Relaxed structures: CsZnAs

Hydrostatic pressure was applied to CsZnAs. The atoms and the lattice relaxed at each pressure.

CsZnAs (C2/m), relaxed in MS0 (VASP):
{"group": "C2/m", "cell": {"a": 14.593, "b": 4.186, "c": 6.814, "beta": 105.29}, "sites": [["As", "4i", 0.1349, 0.5, 0.7905], ["Cs", "4i", 0.0888, 0, 0.3062], ["Zn", "4i", 0.2154, 0, 0.8968]]}

CsZnAs (C2/m), at 1 GPa, relaxed in r2SCAN (our DFT code):
{"group": "C2/m", "cell": {"a": 14.275, "b": 4.17, "c": 6.585, "beta": 104.75}, "sites": [["As", "4i", 0.1333, 0.5, 0.7906], ["Cs", "4i", 0.0873, 0, 0.3025], ["Zn", "4i", 0.2167, 0, 0.8913]]}

CsZnAs (C2/m), at 1 GPa, relaxed in PBEsol (our DFT code):
{"group": "C2/m", "cell": {"a": 13.984, "b": 4.142, "c": 6.467, "beta": 104.74}, "sites": [["As", "4i", 0.1305, 0.5, 0.7873], ["Cs", "4i", 0.0874, 0, 0.3022], ["Zn", "4i", 0.2175, 0, 0.8883]]}

CsZnAs (C2/m), at 1 GPa, relaxed in MS0 (VASP):
{"group": "C2/m", "cell": {"a": 14.302, "b": 4.161, "c": 6.646, "beta": 105.32}, "sites": [["As", "4i", 0.1338, 0.5, 0.7863], ["Cs", "4i", 0.0883, 0, 0.3025], ["Zn", "4i", 0.2175, 0, 0.8917]]}

CsZnAs (C2/m), at 2 GPa, relaxed in r2SCAN (our DFT code):
{"group": "C2/m", "cell": {"a": 14.077, "b": 4.145, "c": 6.444, "beta": 104.19}, "sites": [["As", "4i", 0.133, 0.5, 0.788], ["Cs", "4i", 0.0864, 0, 0.2999], ["Zn", "4i", 0.2182, 0, 0.8871]]}

CsZnAs (C2/m), at 2 GPa, relaxed in PBEsol (our DFT code):
{"group": "C2/m", "cell": {"a": 13.791, "b": 4.118, "c": 6.318, "beta": 104.07}, "sites": [["As", "4i", 0.1303, 0.5, 0.7851], ["Cs", "4i", 0.0863, 0, 0.2993], ["Zn", "4i", 0.2191, 0, 0.8835]]}

CsZnAs (C2/m), at 4 GPa, relaxed in r2SCAN (our DFT code):
{"group": "C2/m", "cell": {"a": 13.779, "b": 4.106, "c": 6.202, "beta": 103.07}, "sites": [["As", "4i", 0.1333, 0.5, 0.7837], ["Cs", "4i", 0.0843, 0, 0.2947], ["Zn", "4i", 0.221, 0, 0.879]]}

CsZnAs (C2/m), at 4 GPa, relaxed in PBEsol (our DFT code):
{"group": "C2/m", "cell": {"a": 13.525, "b": 4.081, "c": 6.05, "beta": 102.61}, "sites": [["As", "4i", 0.1314, 0.5, 0.7805], ["Cs", "4i", 0.0833, 0, 0.2931], ["Zn", "4i", 0.2227, 0, 0.8739]]}

CsZnAs (C2/m), at 4 GPa, relaxed in MS0 (VASP):
{"group": "C2/m", "cell": {"a": 13.871, "b": 4.093, "c": 6.229, "beta": 103.43}, "sites": [["As", "4i", 0.1332, 0.5, 0.7837], ["Cs", "4i", 0.0852, 0, 0.2947], ["Zn", "4i", 0.2206, 0, 0.8779]]}
